Relaxed structures: Ag4InBi

One point defect at a time was put into Ag4InBi: Bi-on-Ag antisite; Ag-on-In antisite; In-on-Bi antisite. The perfect cell has 24 atoms. Its lattice was held, and the atoms relaxed.

Ag4InBi (F-43m), relaxed in N12 (VASP):
{"group": "F-43m", "cell": {"a": 7.902}, "sites": [["Ag", "16e", 0.1251, 0.1251, 0.6251], ["Bi", "4c", 0.25, 0.25, 0.25], ["In", "4a", 0, 0, 0]]}

A neutral Bi-on-Ag antisite in Ag4InBi (F-43m), 24-atom cell, relaxed in r2SCAN (VASP):
{"group": "R3m", "cell": {"a": 11.245, "c": 13.772}, "sites": [["Ag", "9b", 0.0302, 0.5151, 0.3771], ["Ag", "9b", 0.0845, 0.169, 0.5363], ["Ag", "9b", 0.1681, 0.0841, 0.1865], ["Ag", "18c", 0.0014, 0.2546, 0.8862], ["Bi", "3a", 0, 0, 0.3623], ["Bi", "3a", 0, 0, 0.7693], ["Bi", "9b", 0.0116, 0.5058, 0.7518], ["In", "3a", 0, 0, 0.9979], ["In", "9b", 0.1758, 0.3516, 0.3328]]}

A neutral Bi-on-Ag antisite in Ag4InBi (F-43m), 24-atom cell, relaxed in PBEsol (GPAW):
{"group": "R3m", "cell": {"a": 11.093, "c": 13.587}, "sites": [["Ag", "9b", 0.0839, 0.1678, 0.5482], ["Ag", "9b", 0.1672, 0.3344, 0.7077], ["Ag", "9b", 0.1679, 0.0839, 0.2013], ["Ag", "18c", 0.0823, 0.4156, 0.5414], ["Bi", "3a", 0, 0, 0.3737], ["Bi", "3a", 0, 0, 0.7577], ["Bi", "9b", 0.0102, 0.5051, 0.7509], ["In", "3a", 0, 0, 0.9976], ["In", "9b", 0.1745, 0.349, 0.3328]]}

A neutral Bi-on-Ag antisite in Ag4InBi (F-43m), 24-atom cell, relaxed in N12 (VASP):
{"group": "R3m", "cell": {"a": 11.176, "c": 13.687}, "sites": [["Ag", "9b", 0.0181, 0.509, 0.3766], ["Ag", "9b", 0.0843, 0.1685, 0.5414], ["Ag", "9b", 0.1678, 0.0839, 0.1932], ["Ag", "18c", 0.0008, 0.2521, 0.8819], ["Bi", "3a", 0, 0, 0.3676], ["Bi", "3a", 0, 0, 0.7589], ["Bi", "9b", 0.0096, 0.5048, 0.7513], ["In", "3a", 0, 0, 0.9964], ["In", "9b", 0.1735, 0.3471, 0.3326]]}

A neutral Ag-on-In antisite in Ag4InBi (F-43m), 24-atom cell, relaxed in r2SCAN (VASP):
{"group": "P-43m", "cell": {"a": 7.951}, "sites": [["Ag", "1a", 0, 0, 0], ["Ag", "4e", 0.3741, 0.3741, 0.6259], ["Ag", "12i", 0.1241, 0.1241, 0.6274], ["Bi", "4e", 0.2461, 0.2461, 0.2461], ["In", "3c", 0, 0.5, 0.5]]}

A neutral Ag-on-In antisite in Ag4InBi (F-43m), 24-atom cell, relaxed in PBEsol (GPAW):
{"group": "P-43m", "cell": {"a": 7.844}, "sites": [["Ag", "1a", 0, 0, 0], ["Ag", "4e", 0.3743, 0.3743, 0.6257], ["Ag", "12i", 0.1244, 0.1244, 0.6267], ["Bi", "4e", 0.2447, 0.2447, 0.2447], ["In", "3c", 0, 0.5, 0.5]]}

A neutral Ag-on-In antisite in Ag4InBi (F-43m), 24-atom cell, relaxed in N12 (VASP):
{"group": "P-43m", "cell": {"a": 7.902}, "sites": [["Ag", "1a", 0, 0, 0], ["Ag", "4e", 0.3743, 0.3743, 0.6257], ["Ag", "12i", 0.1244, 0.1244, 0.6267], ["Bi", "4e", 0.2456, 0.2456, 0.2456], ["In", "3c", 0, 0.5, 0.5]]}

A neutral In-on-Bi antisite in Ag4InBi (F-43m), 24-atom cell, relaxed in r2SCAN (VASP):
{"group": "P-43m", "cell": {"a": 7.951}, "sites": [["Ag", "4e", 0.1247, 0.1247, 0.8753], ["Ag", "12i", 0.1272, 0.3765, 0.6235], ["Bi", "3d", 0, 0, 0.5], ["In", "1b", 0.5, 0.5, 0.5], ["In", "4e", 0.2509, 0.2509, 0.2509]]}

A neutral In-on-Bi antisite in Ag4InBi (F-43m), 24-atom cell, relaxed in PBEsol (GPAW):
{"group": "P-43m", "cell": {"a": 7.844}, "sites": [["Ag", "4e", 0.1249, 0.1249, 0.8751], ["Ag", "12i", 0.1265, 0.376, 0.624], ["Bi", "3d", 0, 0, 0.5], ["In", "1b", 0.5, 0.5, 0.5], ["In", "4e", 0.2511, 0.2511, 0.2511]]}

A neutral In-on-Bi antisite in Ag4InBi (F-43m), 24-atom cell, relaxed in N12 (VASP):
{"group": "P-43m", "cell": {"a": 7.902}, "sites": [["Ag", "4e", 0.1248, 0.1248, 0.8752], ["Ag", "12i", 0.1262, 0.3758, 0.6242], ["Bi", "3d", 0, 0, 0.5], ["In", "1b", 0.5, 0.5, 0.5], ["In", "4e", 0.2509, 0.2509, 0.2509]]}
